Relaxed structures: ZnInNO

In ZnInNO, one In atom in 8 was replaced by Ga, Cd or Sn. All runs used one cell of 32 atoms, in which the atoms and the lattice relaxed.

ZnInNO (Pmc21), relaxed in r2SCAN+rVV10:
{"group": "Pmc2_1", "cell": {"a": 3.448, "b": 5.785, "c": 5.429}, "sites": [["In", "2b", 0.5, 0.3313, 0.4876], ["N", "2b", 0.5, 0.3163, 0.0976], ["O", "2a", 0, 0.1563, 0.6202], ["Zn", "2a", 0, 0.1775, 0.0007]]}

ZnInNO (Pmc21), relaxed in HSE12s:
{"group": "Pmc2_1", "cell": {"a": 3.435, "b": 5.81, "c": 5.435}, "sites": [["In", "2b", 0.5, 0.3341, 0.4875], ["N", "2b", 0.5, 0.3191, 0.1009], ["O", "2a", 0, 0.1596, 0.6173], ["Zn", "2a", 0, 0.1751, 0.0004]]}

Ga substituting for In in ZnInNO (Pmc21), 1 in 8, relaxed in r2SCAN:
32
Lattice="0 5.7719 5.4279 0 -5.7677 5.4235 6.8515 0.0021 5.4257" pbc="T T T"
O 0.148 1.009 2.138
Zn 0.043 -0.982 2.708
N 1.713 1.825 4.73
O 0.028 -0.92 4.783
O 3.397 -0.92 4.783
Zn 0.024 1.023 5.38
Zn 3.402 1.023 5.38
In 1.713 3.828 5.433
Zn 0.02 -4.74 5.457
In 1.713 -1.962 5.554
O 3.427 0.887 7.46
N 1.713 3.932 7.543
O 3.278 -4.759 7.561
N 5.164 -1.801 7.615
N 1.713 -1.979 7.68
Zn 0.011 -1.046 8.138
Zn 3.415 -1.046 8.138
Zn 3.383 4.79 8.136
Ga 1.713 -3.828 8.241
In 5.123 -3.85 8.207
In 1.713 1.923 8.196
In 5.154 1.92 8.21
O 3.433 -0.884 10.199
O 6.845 4.885 10.202
N 5.147 -3.948 10.331
N 1.713 1.819 10.291
N 5.13 1.822 10.333
In 5.141 -1.907 10.924
Zn 3.406 1.031 10.885
In 5.136 3.862 10.926
O 6.85 0.889 12.886
N 5.113 -1.799 13.041

Ga substituting for In in ZnInNO (Pmc21), 1 in 8, relaxed in PBEsol:
32
Lattice="0 5.7663 5.4304 0 -5.7611 5.425 6.8246 0.0026 5.4277" pbc="T T T"
O 0.144 0.999 2.131
Zn 0.04 -0.984 2.71
N 1.706 1.823 4.733
O 0.027 -0.911 4.777
O 3.385 -0.911 4.777
Zn 0.024 1.026 5.386
Zn 3.388 1.026 5.386
In 1.706 3.822 5.441
Zn 0.018 -4.732 5.461
In 1.706 -1.959 5.558
O 0 0.88 7.457
O 3.413 0.88 7.457
N 1.706 3.931 7.549
O 3.269 -4.762 7.556
N 5.143 -1.798 7.618
N 1.706 -1.973 7.681
Zn 0.012 -1.047 8.142
Zn 3.401 -1.047 8.142
Zn 3.372 4.782 8.14
Ga 1.706 -3.823 8.243
In 5.105 -3.843 8.215
In 1.706 1.923 8.205
In 5.132 1.921 8.217
O 3.419 -0.876 10.197
O 6.818 4.888 10.2
N 5.126 -3.944 10.335
N 1.706 1.817 10.298
N 5.111 1.819 10.338
In 5.121 -1.907 10.931
Zn 3.394 1.034 10.892
In 5.116 3.857 10.934
N 5.094 -1.796 13.046

Ga substituting for In in ZnInNO (Pmc21), 1 in 8, relaxed in r2SCAN+rVV10:
32
Lattice="0 5.7486 5.4061 0 -5.7438 5.401 6.8418 0.0024 5.4035" pbc="T T T"
O 0.148 1.004 2.128
Zn 0.043 -0.978 2.697
N 1.71 1.814 4.713
O 0.029 -0.914 4.761
O 3.392 -0.914 4.761
Zn 0.02 -4.72 5.438
Zn 0.024 1.021 5.36
Zn 3.397 1.021 5.36
In 1.71 3.816 5.407
In 1.71 -1.951 5.53
O -0.001 0.881 7.427
O 3.422 0.881 7.427
O 3.273 -4.74 7.529
N 1.71 3.919 7.513
N 5.158 -1.791 7.587
N 1.71 -1.968 7.652
Zn 0.011 -1.042 8.105
Zn 3.41 -1.042 8.105
Zn 3.378 4.771 8.103
Ga 1.71 -3.815 8.207
In 5.117 -3.838 8.171
In 1.71 1.912 8.161
In 5.146 1.908 8.174
O 3.428 -0.877 10.155
O 6.835 4.869 10.158
N 5.14 -3.935 10.292
N 1.71 1.809 10.251
N 5.123 1.811 10.294
Zn 3.401 1.029 10.844
In 5.134 -1.895 10.876
In 5.129 3.851 10.879
N 5.105 -1.789 12.99

Ga substituting for In in ZnInNO (Pmc21), 1 in 8, relaxed in HSE12s:
32
Lattice="0 5.7745 5.4089 0 -5.7723 5.4065 6.8154 0.0011 5.4077" pbc="T T T"
O 0.141 1.018 2.139
Zn 0.043 -0.976 2.703
N 1.704 1.84 4.71
O 0.027 -0.936 4.784
O 3.38 -0.936 4.784
Zn 0.021 -4.757 5.436
Zn 0.021 1.01 5.365
Zn 3.387 1.01 5.365
In 1.704 3.82 5.413
In 1.704 -1.976 5.533
O 3.267 -4.754 7.546
O 3.411 0.905 7.45
N 1.704 3.92 7.506
N 1.704 -1.987 7.639
N 5.136 -1.817 7.576
Zn 0.009 -1.033 8.116
Zn 3.399 -1.033 8.116
Zn 3.365 4.799 8.112
Ga 1.704 -3.825 8.211
In 5.094 -3.84 8.179
In 1.704 1.933 8.165
In 5.129 1.933 8.18
O 3.414 -0.903 10.179
N 1.704 1.832 10.242
O 6.809 4.87 10.181
N 5.12 -3.938 10.282
N 5.103 1.836 10.283
Zn 3.387 1.018 10.845
In 5.114 -1.922 10.886
In 5.109 3.852 10.887
O 6.812 0.906 12.858
N 5.087 -1.816 12.984

Ga substituting for In in ZnInNO (Pmc21), 1 in 8, relaxed in HSE06:
32
Lattice="0 5.793 5.4373 0 -5.79 5.4341 6.8393 0.0015 5.4357" pbc="T T T"
O 0.141 1.019 2.148
Zn 0.042 -0.985 2.714
N 1.71 1.844 4.734
O 0.027 -0.936 4.805
O 3.393 -0.936 4.805
Zn 0.022 1.02 5.39
Zn 3.398 1.02 5.39
In 1.71 3.832 5.447
Zn 0.02 -4.765 5.462
In 1.71 -1.981 5.564
O 3.423 0.905 7.486
N 1.71 3.935 7.548
O 3.278 -4.771 7.582
N 5.154 -1.821 7.617
N 1.71 -1.991 7.68
In 5.112 -3.851 8.225
Zn 0.01 -1.043 8.155
Zn 3.41 -1.043 8.155
In 1.71 1.939 8.212
In 5.147 1.94 8.226
Zn 3.378 4.808 8.151
Ga 1.71 -3.835 8.256
O 3.426 -0.903 10.229
O 6.833 4.889 10.231
N 5.138 -3.951 10.337
N 1.71 1.836 10.298
N 5.121 1.84 10.338
In 5.132 -1.927 10.946
Zn 3.4 1.028 10.899
In 5.127 3.864 10.948
O 6.836 0.906 12.922
N 5.105 -1.819 13.053

Cd substituting for In in ZnInNO (Pmc21), 1 in 8, spin-polarized, relaxed in r2SCAN:
32
Lattice="0 5.8647 5.4801 0 -5.8435 5.4576 6.8443 0.0106 5.4689" pbc="T T T"
O 3.426 -0.896 4.81
N 1.711 1.878 5.033
Zn 0.003 -4.816 5.475
In 1.711 -1.948 5.548
Zn 3.426 1.038 5.479
In 1.711 3.927 5.546
O 3.498 -4.989 7.486
O 6.769 0.865 7.497
O 3.436 0.928 7.555
N 5.129 -1.86 7.659
N 1.711 -1.767 7.655
N 1.711 4.014 7.676
Zn 3.428 -1.002 8.2
Zn 6.843 -1 8.199
In 1.711 1.964 8.25
Zn 3.423 4.854 8.211
Cd 1.711 -3.911 8.282
In 5.107 -3.899 8.265
In 5.16 1.955 8.276
O 3.426 -0.885 10.271
O 6.84 -0.886 10.279
O 6.84 4.969 10.283
N 5.131 -3.964 10.385
N 1.711 1.887 10.377
N 5.135 1.89 10.396
Zn 6.841 1.049 10.947
In 5.131 -1.927 11.005
Zn 3.419 1.049 10.955
In 5.135 3.927 11.016
O 6.831 0.938 13.024
N 5.137 -1.85 13.128
Zn 6.839 -0.991 13.669

Cd substituting for In in ZnInNO (Pmc21), 1 in 8, spin-polarized, relaxed in PBEsol:
32
Lattice="0 5.846 5.4794 0 -5.8287 5.4609 6.8159 0.0087 5.4701" pbc="T T T"
Zn 0 -1.009 2.732
O 3.414 -0.891 4.803
N 1.704 1.863 5.031
Zn 0.006 -4.8 5.478
Zn 3.411 1.036 5.48
In 1.704 -1.947 5.555
In 1.704 3.905 5.55
O 3.474 -4.976 7.486
O 6.75 0.862 7.495
O 3.424 0.917 7.551
N 5.109 -1.853 7.663
N 1.704 -1.772 7.656
N 1.704 4.003 7.677
Zn 3.41 -1.007 8.2
Zn 3.408 4.837 8.211
Cd 1.704 -3.887 8.302
In 5.083 -3.888 8.273
In 5.141 1.949 8.282
In 1.704 1.957 8.253
O 3.411 -0.882 10.268
O 6.81 -0.882 10.273
O 6.813 4.956 10.277
N 5.111 -3.961 10.39
N 1.704 1.874 10.375
N 5.113 1.876 10.399
In 5.109 -1.928 11.014
Zn 3.402 1.046 10.957
Zn 6.813 1.045 10.95
In 5.115 3.909 11.023
O 6.8 0.925 13.021
N 5.115 -1.844 13.133
Zn 6.814 -0.998 13.67

Cd substituting for In in ZnInNO (Pmc21), 1 in 8, spin-polarized, relaxed in r2SCAN+rVV10:
32
Lattice="0 5.8392 5.4554 0 -5.8162 5.4309 6.8389 0.0115 5.4431" pbc="T T T"
Zn 0 -1.008 2.72
O 3.422 -0.889 4.787
N 1.71 1.869 5.014
Zn 0.004 -4.79 5.446
In 1.71 -1.937 5.521
Zn 3.424 1.037 5.451
In 1.71 3.918 5.517
O 3.493 -4.965 7.45
O 3.433 0.921 7.516
O 6.766 0.862 7.462
N 1.71 -1.757 7.627
N 5.127 -1.847 7.626
N 1.71 4 7.643
Cd 1.71 -3.899 8.242
In 5.103 -3.884 8.223
Zn 3.427 -0.999 8.161
In 5.155 1.944 8.235
In 1.71 1.952 8.206
Zn 3.419 4.831 8.175
O 3.424 -0.876 10.22
O 6.836 -0.878 10.23
O 6.834 4.952 10.233
N 5.128 -3.947 10.339
N 1.71 1.876 10.329
N 5.13 1.881 10.351
Zn 3.415 1.049 10.902
Zn 6.834 1.049 10.894
In 5.127 -1.912 10.951
In 5.131 3.916 10.963
O 6.825 0.933 12.959
N 5.131 -1.835 13.069
Zn 6.832 -0.987 13.604

Sn substituting for In in ZnInNO (Pmc21), 1 in 8, relaxed in r2SCAN:
32
Lattice="0 5.8127 5.4736 0 -5.8148 5.4758 6.9119 -0.0011 5.4747" pbc="T T T"
O 0.07 0.954 2.116
Zn 0.005 -1.047 2.749
O 0.009 -0.91 4.821
O 3.447 -0.91 4.821
O 0.004 4.906 4.812
N 1.728 1.852 4.864
In 1.728 -1.936 5.534
Zn 3.466 1.021 5.469
In 1.728 3.901 5.554
O 0.013 0.891 7.534
O 3.442 0.891 7.534
O 3.385 -4.861 7.592
N 1.728 -1.906 7.688
N 5.191 -1.837 7.672
N 1.728 3.96 7.671
Zn 3.47 -1.032 8.221
Zn 3.451 4.765 8.223
Sn 1.728 -3.875 8.288
In 5.206 -3.881 8.284
In 1.728 1.92 8.293
In 5.161 1.933 8.283
O 3.452 -0.908 10.288
N 5.185 -3.972 10.411
N 1.728 1.836 10.418
N 5.183 1.842 10.41
Zn 6.91 -4.783 10.927
Zn 3.458 1.031 10.926
Zn 6.902 1.02 10.943
In 5.183 -1.928 11.022
In 5.185 3.886 11.021
N 5.177 -1.838 13.147
Zn 6.898 -1.033 13.695

Sn substituting for In in ZnInNO (Pmc21), 1 in 8, relaxed in PBEsol:
32
Lattice="0 5.801 5.4692 0 -5.803 5.4712 6.8913 -0.001 5.4702" pbc="T T T"
O 0.063 0.942 2.105
Zn 0.005 -1.05 2.746
O 0.008 -0.903 4.812
O 3.438 -0.903 4.812
O 0.003 4.902 4.804
N 1.723 1.844 4.865
In 1.723 -1.932 5.533
Zn 3.454 1.024 5.464
In 1.723 3.891 5.552
O 0.014 0.885 7.523
O 3.432 0.885 7.523
O 3.383 -4.861 7.576
N 1.723 -1.894 7.684
N 5.175 -1.831 7.668
N 1.723 3.955 7.665
Zn 3.459 -1.035 8.214
Zn 3.44 4.751 8.216
Sn 1.723 -3.869 8.28
In 5.192 -3.871 8.282
In 1.723 1.919 8.29
In 5.145 1.931 8.281
O 3.442 -0.901 10.275
N 5.169 -3.966 10.405
N 1.723 1.831 10.413
N 5.168 1.836 10.404
Zn 6.889 -4.768 10.919
Zn 3.448 1.034 10.918
Zn 6.883 1.023 10.934
In 5.167 -1.926 11.017
In 5.17 3.876 11.016
N 5.162 -1.832 13.138
Zn 6.878 -1.036 13.684

Sn substituting for In in ZnInNO (Pmc21), 1 in 8, relaxed in r2SCAN+rVV10:
32
Lattice="0 5.7889 5.4503 0 -5.7903 5.4518 6.902 -0.0007 5.4511" pbc="T T T"
O 0.068 0.946 2.104
Zn 0.004 -1.043 2.737
O 0.008 -0.902 4.798
O 3.443 -0.902 4.798
N 1.726 1.842 4.845
O 0.004 4.889 4.79
Zn 3.459 1.02 5.446
In 1.726 -1.922 5.507
In 1.726 3.888 5.53
O 0.015 0.885 7.5
O 3.436 0.885 7.5
O 3.383 -4.845 7.555
N 5.183 -1.827 7.642
N 1.726 3.946 7.642
N 1.726 -1.894 7.657
Sn 1.726 -3.862 8.249
In 5.2 -3.87 8.245
Zn 3.464 -1.029 8.186
In 5.153 1.92 8.244
Zn 3.447 4.746 8.188
In 1.726 1.909 8.259
O 3.447 -0.902 10.242
N 5.177 -3.957 10.369
N 1.726 1.827 10.38
N 5.176 1.832 10.368
Zn 6.899 -4.762 10.883
Zn 3.454 1.028 10.882
Zn 6.894 1.019 10.897
In 5.176 -1.915 10.971
In 5.177 3.874 10.971
N 5.17 -1.828 13.093
Zn 6.889 -1.03 13.637

Sn substituting for In in ZnInNO (Pmc21), 1 in 8, relaxed in HSE06:
32
Lattice="0 5.8339 5.4887 0 -5.8296 5.4842 6.9016 0.0021 5.4864" pbc="T T T"
O 0.067 0.971 2.133
Zn 0.009 -1.045 2.753
O 0 -0.925 4.836
O 3.451 -0.925 4.836
O 0 4.912 4.835
N 1.725 1.864 4.87
Zn 0.002 -4.797 5.457
In 1.725 -1.944 5.546
Zn 3.461 1.016 5.484
In 1.725 3.903 5.561
O 3.384 -4.859 7.617
O 0.002 0.916 7.569
O 3.449 0.916 7.569
N 1.725 -1.915 7.692
N 5.184 -1.848 7.675
N 1.725 3.965 7.668
Zn 3.466 -1.024 8.236
Zn 3.442 4.789 8.241
Sn 1.725 -3.876 8.306
In 5.192 -3.873 8.308
In 1.725 1.941 8.306
In 5.161 1.959 8.31
O 3.451 -0.918 10.32
N 5.176 -3.969 10.423
N 1.725 1.864 10.423
N 5.176 1.863 10.426
Zn 3.449 1.037 10.946
In 5.175 -1.942 11.049
Zn 6.891 1.018 10.971
In 5.178 3.89 11.052
N 5.169 -1.846 13.162
Zn 6.887 -1.022 13.722
